Relaxed structures: Sn3Ge4SeTe6

Biaxial strain was applied to Sn3Ge4SeTe6 in the (001) plane. Positive strain is tensile. Indices refer to the conventional cell of the ordered crystal (Cm). On the hexagonal axes of the simpler crystal in which Ge and Se aren't told apart, (001) is of the type {0001}. The atoms and the rest of the lattice relaxed, so that the only stress is the imposed one.

Sn3Ge4SeTe6 (Cm), relaxed in PBEsol (VASP):
{"group": "Cm", "cell": {"a": 7.47, "b": 4.246, "c": 24.559, "beta": 96.62}, "sites": [["Ge", "2a", 0.0466, 0.5, 0.715], ["Ge", "2a", 0.26, 0, 0.8523], ["Ge", "2a", 0.3364, 0.5, 0.5774], ["Ge", "2a", 0.4799, 0.5, 0.9893], ["Se", "2a", 0.0221, 0.5, 0.5131], ["Sn", "2a", 0.1482, 0, 0.449], ["Sn", "2a", 0.2108, 0.5, 0.136], ["Sn", "2a", 0.4341, 0, 0.2925], ["Te", "2a", 0.0859, 0, 0.2113], ["Te", "2a", 0.1489, 0.5, 0.9182], ["Te", "2a", 0.2231, 0, 0.6428], ["Te", "2a", 0.3056, 0.5, 0.3675], ["Te", "2a", 0.3638, 0, 0.0548], ["Te", "2a", 0.4345, 0.5, 0.7807]]}

Sn3Ge4SeTe6 (Cm), -1% biaxial strain in the (001) plane, relaxed in r2SCAN (VASP):
{"group": "Cm", "cell": {"a": 7.773, "b": 4.237, "c": 25.099, "beta": 98.42}, "sites": [["Ge", "2a", 0.0353, 0.5, 0.7166], ["Ge", "2a", 0.2483, 0, 0.854], ["Ge", "2a", 0.3239, 0.5, 0.5788], ["Ge", "2a", 0.4671, 0.5, 0.9912], ["Se", "2a", 0.0354, 0.5, 0.51], ["Sn", "2a", 0.1472, 0, 0.4481], ["Sn", "2a", 0.2077, 0.5, 0.1374], ["Sn", "2a", 0.4332, 0, 0.2927], ["Te", "2a", 0.0956, 0, 0.2101], ["Te", "2a", 0.1532, 0.5, 0.9182], ["Te", "2a", 0.2268, 0, 0.6424], ["Te", "2a", 0.3167, 0.5, 0.3649], ["Te", "2a", 0.3711, 0, 0.0555], ["Te", "2a", 0.4384, 0.5, 0.7804]]}

Sn3Ge4SeTe6 (Cm), -1% biaxial strain in the (001) plane, relaxed in PBEsol (VASP):
{"group": "Cm", "cell": {"a": 7.395, "b": 4.204, "c": 24.811, "beta": 96.59}, "sites": [["Ge", "2a", 0.0503, 0.5, 0.7158], ["Ge", "2a", 0.2635, 0, 0.853], ["Ge", "2a", 0.3415, 0.5, 0.5783], ["Ge", "2a", 0.4827, 0.5, 0.9898], ["Se", "2a", 0.0197, 0.5, 0.5127], ["Sn", "2a", 0.1504, 0, 0.4496], ["Sn", "2a", 0.2115, 0.5, 0.1366], ["Sn", "2a", 0.435, 0, 0.2932], ["Te", "2a", 0.0827, 0, 0.2105], ["Te", "2a", 0.1458, 0.5, 0.9174], ["Te", "2a", 0.2213, 0, 0.6423], ["Te", "2a", 0.3034, 0.5, 0.367], ["Te", "2a", 0.3599, 0, 0.0537], ["Te", "2a", 0.4323, 0.5, 0.7801]]}

Sn3Ge4SeTe6 (Cm), -2% biaxial strain in the (001) plane, relaxed in r2SCAN (VASP):
{"group": "Cm", "cell": {"a": 7.695, "b": 4.194, "c": 25.389, "beta": 98.5}, "sites": [["Ge", "2a", 0.0378, 0.5, 0.7173], ["Ge", "2a", 0.2508, 0, 0.8548], ["Ge", "2a", 0.3271, 0.5, 0.5795], ["Ge", "2a", 0.4691, 0.5, 0.992], ["Se", "2a", 0.0335, 0.5, 0.5093], ["Sn", "2a", 0.1496, 0, 0.4486], ["Sn", "2a", 0.2085, 0.5, 0.1381], ["Sn", "2a", 0.4348, 0, 0.2933], ["Te", "2a", 0.0928, 0, 0.2094], ["Te", "2a", 0.151, 0.5, 0.9175], ["Te", "2a", 0.2254, 0, 0.6417], ["Te", "2a", 0.315, 0.5, 0.3643], ["Te", "2a", 0.3675, 0, 0.0546], ["Te", "2a", 0.437, 0.5, 0.7797]]}

Sn3Ge4SeTe6 (Cm), -2% biaxial strain in the (001) plane, relaxed in PBEsol (VASP):
{"group": "Cm", "cell": {"a": 7.32, "b": 4.162, "c": 25.22, "beta": 96.07}, "sites": [["Ge", "2a", 0.072, 0.5, 0.7177], ["Ge", "2a", 0.2846, 0, 0.8547], ["Ge", "2a", 0.3593, 0.5, 0.5803], ["Ge", "2a", 0.4973, 0.5, 0.9915], ["Se", "2a", 0.003, 0.5, 0.5108], ["Sn", "2a", 0.1491, 0, 0.4513], ["Sn", "2a", 0.2131, 0.5, 0.1385], ["Sn", "2a", 0.4313, 0, 0.2953], ["Te", "2a", 0.0703, 0, 0.2089], ["Te", "2a", 0.1394, 0.5, 0.915], ["Te", "2a", 0.2136, 0, 0.6406], ["Te", "2a", 0.2885, 0.5, 0.3658], ["Te", "2a", 0.3518, 0, 0.0515], ["Te", "2a", 0.4266, 0.5, 0.778]]}

Sn3Ge4SeTe6 (Cm), -3% biaxial strain in the (001) plane, relaxed in r2SCAN (VASP):
{"group": "Cm", "cell": {"a": 7.617, "b": 4.151, "c": 25.916, "beta": 98.2}, "sites": [["Ge", "2a", 0.2549, 0, 0.4182], ["Ge", "2a", 0.3239, 0.5, 0.2804], ["Ge", "2a", 0.3978, 0, 0.1433], ["Ge", "2a", 0.4793, 0.5, 0.0067], ["Se", "2a", 0.0235, 0, 0.4925], ["Sn", "2a", 0.0712, 0.5, 0.8606], ["Sn", "2a", 0.1438, 0, 0.7051], ["Sn", "2a", 0.2056, 0.5, 0.5498], ["Te", "2a", 0.083, 0.5, 0.3595], ["Te", "2a", 0.1538, 0, 0.2216], ["Te", "2a", 0.2283, 0.5, 0.0843], ["Te", "2a", 0.3064, 0, 0.9479], ["Te", "2a", 0.3791, 0.5, 0.7928], ["Te", "2a", 0.4492, 0, 0.6374]]}

Sn3Ge4SeTe6 (Cm), -3% biaxial strain in the (001) plane, relaxed in PBEsol (VASP):
{"group": "Cm", "cell": {"a": 7.245, "b": 4.119, "c": 25.484, "beta": 95.98}, "sites": [["Ge", "2a", 0.0726, 0.5, 0.7179], ["Ge", "2a", 0.2852, 0, 0.8548], ["Ge", "2a", 0.3589, 0.5, 0.5806], ["Ge", "2a", 0.4982, 0.5, 0.9913], ["Se", "2a", 0.0027, 0.5, 0.5111], ["Sn", "2a", 0.1489, 0, 0.4512], ["Sn", "2a", 0.2132, 0.5, 0.1383], ["Sn", "2a", 0.4308, 0, 0.2951], ["Te", "2a", 0.0702, 0, 0.2089], ["Te", "2a", 0.1396, 0.5, 0.9149], ["Te", "2a", 0.2129, 0, 0.6408], ["Te", "2a", 0.288, 0.5, 0.3659], ["Te", "2a", 0.3523, 0, 0.0513], ["Te", "2a", 0.4266, 0.5, 0.7781]]}

Sn3Ge4SeTe6 (Cm), -3% biaxial strain in the (001) plane, other dimensions held, relaxed in r2SCAN (VASP):
{"group": "Cm", "cell": {"a": 7.616, "b": 4.151, "c": 24.848, "beta": 98.18}, "sites": [["Ge", "2a", 0.0396, 0.5, 0.7162], ["Ge", "2a", 0.2529, 0, 0.8535], ["Ge", "2a", 0.3292, 0.5, 0.5784], ["Ge", "2a", 0.4725, 0.5, 0.9905], ["Se", "2a", 0.0295, 0.5, 0.5109], ["Sn", "2a", 0.1483, 0, 0.4485], ["Sn", "2a", 0.2099, 0.5, 0.137], ["Sn", "2a", 0.4345, 0, 0.2927], ["Te", "2a", 0.0914, 0, 0.2104], ["Te", "2a", 0.1511, 0.5, 0.9181], ["Te", "2a", 0.2248, 0, 0.6423], ["Te", "2a", 0.312, 0.5, 0.3658], ["Te", "2a", 0.368, 0, 0.0552], ["Te", "2a", 0.4362, 0.5, 0.7804]]}

Sn3Ge4SeTe6 (Cm), -3% biaxial strain in the (001) plane, other dimensions held, relaxed in PBEsol (VASP):
{"group": "Cm", "cell": {"a": 7.245, "b": 4.119, "c": 24.553, "beta": 96.43}, "sites": [["Ge", "2a", 0.0636, 0.5, 0.7156], ["Ge", "2a", 0.2758, 0, 0.8525], ["Ge", "2a", 0.3537, 0.5, 0.5784], ["Ge", "2a", 0.4913, 0.5, 0.9892], ["Se", "2a", 0.0097, 0.5, 0.5138], ["Sn", "2a", 0.1505, 0, 0.4503], ["Sn", "2a", 0.2124, 0.5, 0.1363], ["Sn", "2a", 0.4327, 0, 0.2935], ["Te", "2a", 0.0749, 0, 0.2107], ["Te", "2a", 0.1412, 0.5, 0.9166], ["Te", "2a", 0.2169, 0, 0.6423], ["Te", "2a", 0.2944, 0.5, 0.3681], ["Te", "2a", 0.3543, 0, 0.0529], ["Te", "2a", 0.4286, 0.5, 0.7797]]}
